Computed properties of Lu3Zr2N4 (P-3m1)

Lu3Zr2N4 was modelled from Y3Zr2N4 (P-3m1) by replacing Y by Lu.

Method
The geometry is from r2SCAN (our DFT code, 500 eV cutoff) under symmetry constraints. Values from PBEsol (our DFT code) and the machine-learned potential PET-OMAD-S follow a separate relaxation.

Computing times, on virtual CPUs of a shared AMD EPYC server
Method | k-points | One run
r2SCAN (our DFT code) | 10×10×2 | 37 s on 1 CPU
PBEsol (our DFT code) | 10×10×2 | 20 s on 1 CPU
LAK (VASP) | 10×10×2 | not given
OFR2 (VASP) | 10×10×2 | not given
HSE06 (our DFT code) | 10×10×2 | 46 s on 4 CPUs
PET-OMAD-S | n/a | under 1 s on 1 CPU
One run is the wall time to compute the 9-atom cell from scratch, at fixed geometry with those k-points, plus any analysis of its bands, orbitals and charges, which differs between methods.

The resistivity is only the part that phonons cause in a perfect, ordered crystal, by the Boltzmann equation with harmonic phonons and no thermal expansion. In tests, half of 74 compounds measured 1.1 to 2 times r2SCAN's value, or 1.2 to 2.1 times PBEsol's, in part from their defects. A quarter measured more, carbides often several times as much, and a few about a third less than was computed. The mean over directions is the inverse of the mean conductivity, and is near a polycrystal's value.

Structure
data_Lu3Zr2N4
_symmetry_space_group_name_H-M 'P-3m1'
_symmetry_Int_Tables_number 164
_cell_length_a 3.3
_cell_length_b 3.3
_cell_length_c 13.644
_cell_angle_alpha 90
_cell_angle_beta 90
_cell_angle_gamma 120
loop_
_atom_site_label
_atom_site_fract_x
_atom_site_fract_y
_atom_site_fract_z
N1 0 0 0.2915
N2 0.3333 0.6667 0.1007
Lu1 0 0 0
Lu2 0.3333 0.6667 0.3898
Zr1 0.6667 0.3333 0.1982

Properties
Property | r2SCAN | PBEsol | PET-OMAD-S
Formation energy (eV/atom) | −1.782 | −1.724 | −1.667
Volume per atom (Å³) | 14.30 | 13.97 | 13.85
Resistivity from phonons at 300 K (mean over directions), in μΩ cm | 59.5 | 46.4 | n/a
Bulk modulus (GPa) | n/a | 165 | 178

It has no band gap in r2SCAN, and the states at the Fermi level are mainly Lu d and Zr d. It has none in HSE06 either.

Stability
At 0 K, r2SCAN finds no imaginary vibration in a supercell of 450 atoms.